Relaxed structures: ScInN2

In ScInN2, every Sc atom was replaced by Al, Ga or Y. Each began in the structure of ScInN2, and the atoms and the lattice relaxed within its symmetry.

AlInN2 (C2/m), unstable to distortion according to a learned potential, relaxed in PBE (VASP):
{"group": "C2/m", "cell": {"a": 16.293, "b": 3.117, "c": 5.518, "beta": 109.47}, "sites": [["Al", "2c", 0, 0, 0.5], ["Al", "4i", 0.171, 0, 0.3356], ["In", "2b", 0, 0.5, 0], ["In", "4i", 0.1672, 0.5, 0.8277], ["N", "4i", 0.0751, 0.5, 0.4277], ["N", "4i", 0.0938, 0, 0.9593], ["N", "4i", 0.2478, 0.5, 0.2903]]}

GaInN2 (C2/m), unstable to distortion according to a learned potential, relaxed in PBE (VASP):
{"group": "C2/m", "cell": {"a": 16.719, "b": 3.196, "c": 5.592, "beta": 108.74}, "sites": [["Ga", "2c", 0, 0, 0.5], ["Ga", "4i", 0.1742, 0, 0.0157], ["In", "2b", 0, 0.5, 0], ["In", "4i", 0.1634, 0.5, 0.5047], ["N", "4i", 0.071, 0.5, 0.7171], ["N", "4i", 0.096, 0, 0.222], ["N", "4i", 0.2449, 0, 0.7773]]}

YInN2 (C2/m), relaxed in PBE (VASP):
{"group": "C2/m", "cell": {"a": 17.65, "b": 3.416, "c": 5.871, "beta": 108.66}, "sites": [["In", "2b", 0, 0.5, 0], ["In", "4i", 0.1681, 0.5, 0.8297], ["N", "4i", 0.0834, 0.5, 0.4109], ["N", "4i", 0.0835, 0, 0.9142], ["N", "4i", 0.2489, 0, 0.7516], ["Y", "2c", 0, 0, 0.5], ["Y", "4i", 0.1656, 0, 0.3204]]}

GaInN2 (C2/m), held on the lattice of ScInN2, relaxed in PBE (VASP):
{"group": "C2/m", "cell": {"a": 16.911, "b": 3.265, "c": 5.656, "beta": 108.77}, "sites": [["Ga", "2c", 0, 0, 0.5], ["Ga", "4i", 0.1761, 0, 0.3302], ["In", "2b", 0, 0.5, 0], ["In", "4i", 0.1617, 0.5, 0.8144], ["N", "4i", 0.0698, 0.5, 0.4223], ["N", "4i", 0.0982, 0, 0.9762], ["N", "4i", 0.2423, 0, 0.7058]]}
